YSc3AlN5 (I4mm)

YSc3AlN5 was modelled from YSc3InN5 (I4mm; itself made from ScN by substitution) by replacing In by Al.

We optimised the atoms and lattice with plane-wave PBEsol in our DFT code, keeping the symmetry. We then ran the hybrid B3LYP (our DFT code) and rSCAN (VASP) on the result. For comparison we relaxed it with the machine-learned potential MACE-MPA-0.

Computing times, on virtual CPUs of a shared Intel Xeon (Granite Rapids) server
Method | k-points | One run
PBEsol (our DFT code) | 7×7×7 | 54 s on 1 CPU
rSCAN (VASP) | 7×7×7 | not given
B3LYP (our DFT code) | 4×4×4 | 3.6 min on 1 CPU
MACE-MPA-0 | n/a | under 1 s on 1 CPU
One run is the wall time to compute the 10-atom cell from scratch, at fixed geometry with those k-points, plus any analysis of its bands, orbitals and charges, which differs between methods.

A machine-learned potential finds that this structure, once disturbed, distorts and gains at least 10 meV per atom.

data_YSc3AlN5
_symmetry_space_group_name_H-M 'I4mm'
_symmetry_Int_Tables_number 107
_cell_length_a 3.209
_cell_length_b 3.209
_cell_length_c 22.176
_cell_angle_alpha 90
_cell_angle_beta 90
_cell_angle_gamma 90
loop_
_atom_site_label
_atom_site_fract_x
_atom_site_fract_y
_atom_site_fract_z
N1 0 0 0.8988
N2 0 0 0.3073
N3 0 0 0.706
N4 0 0 0.101
N5 0 0 0.4893
Sc1 0 0 0.991
Sc2 0 0 0.8047
Sc3 0 0 0.2055
Y1 0 0 0.5982
Al1 0 0 0.3981

Y has 6 N at 2.27 to 2.42 Å; Sc has 6 N at 2.04 to 2.44 Å; Al has 6 N at 2.01 to 2.27 Å.

Property | Method and value
Band gap (eV) | PBEsol gives 0.00, B3LYP gives 1.57, rSCAN gives 0.45
Formation energy (eV/atom) | PBEsol gives −1.747, MACE-MPA-0 gives −1.627
Volume per atom (Å³) | PBEsol gives 11.42, MACE-MPA-0 gives 11.81
Highest TO phonon at Γ (cm⁻¹) | PBEsol gives 782, MACE-MPA-0 gives 735

It has no band gap in PBEsol.

At 0 K, PBEsol finds it unstable, with imaginary vibration at the zone centre (down to 170i cm⁻¹).